Computed properties of W2CoAg (Pmmm)

This crystal was built from Ru2CoAg (Pmmm; itself made from NiFe by substitution) by replacing Ru by W.

VASP relaxed the cell in PBE, with PBE PAW potentials (Co, Ag, W_sv), a 500 eV cutoff, Gaussian smearing of 0.1 eV. A copy was also relaxed with the machine-learned potential MACE-MPA-0.

Computing times, on virtual CPUs of a shared server
Method | k-points | One run
PBE (VASP) | 15×11×7 | 2.5 min on 2 CPUs
LAK (VASP) | 15×11×7 | 6 min on 4 CPUs
MACE-MPA-0 | n/a | under 1 s on 1 CPU
One run is the wall time to compute the 4-atom cell from scratch, at fixed geometry with those k-points, plus any analysis of its bands, orbitals and charges, which differs between methods.

The plasma energy is the unscreened one, from the bands' slopes on the Fermi surface, which was sampled on a fine grid of its own, and not on the k-mesh. It is not the plasmon's energy, which is shifted by transitions between bands. Among metals that have been measured, Drude fits to optical data mostly come within 10% of such values for simple and noble metals. They are up to about 40% lower for transition metals and their compounds, and lower still for strongly correlated ones. The mean over directions is a root mean square. Spin-orbit coupling can matter with W: in tests on metals with 5d elements, it lowered the plasma energy by 5% typically and 17% at most. Bulk W2CoAg was computed with parallel spins. At its relaxed geometry under PBE, the lower of two antiparallel starts ends within 15 meV per magnetic atom, so the true order is left open.

data_W2CoAg
_symmetry_space_group_name_H-M 'Pmmm'
_symmetry_Int_Tables_number 47
_cell_length_a 2.72
_cell_length_b 3.967
_cell_length_c 5.535
_cell_angle_alpha 90
_cell_angle_beta 90
_cell_angle_gamma 90
loop_
_atom_site_label
_atom_site_fract_x
_atom_site_fract_y
_atom_site_fract_z
Co1 0.5 0.5 0
W1 0 0 0.2277
Ag1 0.5 0.5 0.5

Property | PBE | MACE-MPA-0
Formation energy (eV/atom) | 0.477 | 0.470
Spin moment per atom (μB) | 0.17 | n/a
Volume per atom (Å³) | 14.93 | 14.69
Drude plasma energy (mean over directions), in eV | 5.28 | n/a

It has no band gap in PBE, and the states at the Fermi level are mainly W d and Co d. LAK in the program VASP disagrees on the spin moment per atom, giving 0.41 μB.

At 0 K, MACE-MPA-0 finds almost no stiffness against one strain. In PBE it is unstable against its elements.